Magnetic moments of Na4MgNi3F12 (Cmmm)

The starting structure is that of K4MgCu3F12 (Cmmm), with Cu replaced by Ni, and K replaced by Na.

VASP relaxed the atoms and the lattice in PBE+U, with PBE PAW potentials (F, Na_pv, Mg, Ni_pv), a 520 eV cutoff, Gaussian smearing of 0.05 eV, U = 6.2 eV on Ni d and 3×3×6 k-points along the computed cell's own vectors. r2SCAN was run once at that geometry, with no U, from the same starting spins. The spins are collinear and spin–orbit coupling is left out, so no moment has an orbital part. An atom's moment is the part within a sphere round it, so the atoms' moments needn't add up to the cell's. In a test, such moments on V to Ni lay typically 0.2 to 0.4 μB from measured ordered moments. In a test, a search of spin orders like the one below ended with antiparallel spins for three in four known antiferromagnets, and with parallel ones for seven in eight ferromagnets.

Computing times, on virtual CPUs of a shared server
Method | k-points | Work | Runs | Total CPU time
PBE+U (VASP) | 3×3×6 | 1 cell of 20 atoms, relaxed | 6 | 1.9 h
r2SCAN (VASP) | 3×3×6 | 1 cell of 20 atoms, fixed geometry | 1 | 56 min
A total includes any relaxation, mostly from another method's geometry, and further runs for band edges, spin states, other properties or references, whose cells and meshes can differ.

A machine-learned potential finds that the relaxed structure, once disturbed, distorts and gains about 48 meV per atom or more. The PBE+U formation energy is against the pure elements, each relaxed by the same method but with no U on Ni. It includes the fitted corrections of Wang et al. (2021) that the Materials Project uses: −0.462 eV for each F and −2.541 eV for each Ni. In a test on known compounds, such values lay typically 0.05 eV per atom from measured enthalpies, and over 0.18 in one case of ten. It doesn't show whether the crystal is stable against other compounds.

The crystal is orthorhombic (Cmmm). Its 20-atom cell in extended XYZ format, in Å:
20
Lattice="3.9727 -7.9475 0 3.9727 7.9475 0 0 0 3.9787" pbc="T T T"
F 1.973 0 0
F 1.986 3.974 0
F 5.972 0 0
F 1.986 -3.974 0
F 3.973 -1.994 0
F 3.973 1.994 0
F 3.973 5.983 0
F 3.973 -5.983 0
F 3.973 0 1.989
F 3.973 3.974 1.989
F 0 0 1.989
F 3.973 -3.974 1.989
Na 5.931 -1.992 1.989
Na 5.931 1.992 1.989
Na 2.014 -1.992 1.989
Na 2.014 1.992 1.989
Mg 0 0 0
Ni 3.973 -3.994 0
Ni 3.973 0 0
Ni 3.973 3.994 0

Spin moments in μB, in the same order of atoms:
PBE+U: 0.02 0.00 0.02 0.00 0.04 0.00 −0.02 0.02 0.04 −0.04 0.00 0.04 0.00 0.00 0.00 0.00 0.00 1.84 1.85 −1.84
r2SCAN: 0.03 0.00 0.03 0.00 0.06 0.00 −0.03 0.03 0.06 −0.06 0.00 0.06 0.00 0.00 0.00 0.00 0.00 1.76 1.77 −1.75

Net spin moment of the 20-atom cell: PBE+U gives 2.00 μB, r2SCAN gives 2.00 μB
Formation energy: PBE+U gives −2.795 eV/atom
Volume: PBE+U gives 12.56 Å³ per atom

In PBE+U the state given has antiparallel spins that don't cancel, and a gap at the computed k-points. Its spins started with sizes of 3 μB on Ni. The crystal was first relaxed from a start with parallel spins, and two other patterns of signs were then tried at that geometry. The lower lay 19 meV per atom of Ni below the first state, so it was relaxed in its turn and is the one given. The first had parallel spins, with a net moment of 6.00 μB for this cell. An order that wasn't tried may lie lower. The relaxation kept the symmetry of the atoms and their starting spins. Any distortions of under 0.02 Å were then averaged out.